Computed properties of Fe2In3GaSe8 (C2)

This crystal was derived from FeIn2Se4 (I-42m) by replacing 25% of the In by Ga in an ordered pattern.

PBEsol: plane-wave DFT (VASP), gave the structure
PET-OMat-S: machine-learned potential, relaxed for itself
r2SCAN: meta-GGA DFT (VASP), at the PBEsol geometry

Computing times, on virtual CPUs of a shared Intel Xeon server
Method | k-points | One run
PBEsol (VASP) | 5×5×4 | not given
r2SCAN (VASP) | 5×5×4 | not given
HSE06 (VASP) | 3×3×2 | not given
PET-OMat-S | n/a | under 1 s on 1 CPU
PBEsol+DMFT (w2dynamics) | 6×6×4 | 29 min on 8 CPUs
One run is the wall time to compute the 14-atom cell from scratch, at fixed geometry with those k-points, plus any analysis of its bands, orbitals and charges, which differs between methods. DMFT's k-points and times are for primitive cells, which can have fewer atoms, and one run covers its bands and all the iterations of its loop.

The density of states is a broadened average over interpolated bands, and can be 20% or more from the value at the Fermi level itself. Bulk Fe2In3GaSe8 was computed with parallel spins. At its relaxed geometry under PBEsol, one antiparallel start ends within 15 meV per magnetic atom, so the true order is left open.

Monoclinic, C2 (No. 5), with a = 8.030 Å, b = 11.202 Å, c = 8.035 Å, β = 90.0°
Fe 4c (0.252, 0.2499, 0.245)
Se 4c (0.002, 0.1377, 0.763), 4c (0.014, 0.6480, 0.251), 4c (0.237, 0.8633, 0.008), 4c (0.248, 0.3510, 0.508)
Ga 2a (0, 0.0002, 0)
In 2b (0, 0.5002, 1/2), 2a (0, 0.5016, 0), 2b (0, 0.9982, 1/2)

At 0 K, PET-OMat-S finds no imaginary vibration at the zone centre.

Formation energy (eV/atom): PBEsol gives −0.356, PET-OMat-S gives −0.414
Spin moment per atom (μB): PBEsol gives 0.57, r2SCAN gives 0.57
Volume per atom (Å³): PBEsol gives 25.82, PET-OMat-S gives 27.57
Bulk modulus (GPa): PET-OMat-S gives 29
Density of states within 0.4 eV of E_F (states/eV per atom): PBEsol gives 0.39, r2SCAN gives 0.12

It has no band gap in PBEsol, and the states at the Fermi level are mainly Fe d. Dynamical mean-field theory (PBEsol+DMFT in w2dynamics; U = 6.6 eV and J = 0.82 eV on Fe d; a static U of 3 eV on Se p) describes the paramagnet at 600 K. Such results depend on U and J, and a gap is typically 0.6 eV off. The paramagnet is an insulator, whose states are 50% Fe d just below the gap and 82% just above. It has a gap of about 0.3 eV and unscreened d moments of up to 3.3 μB.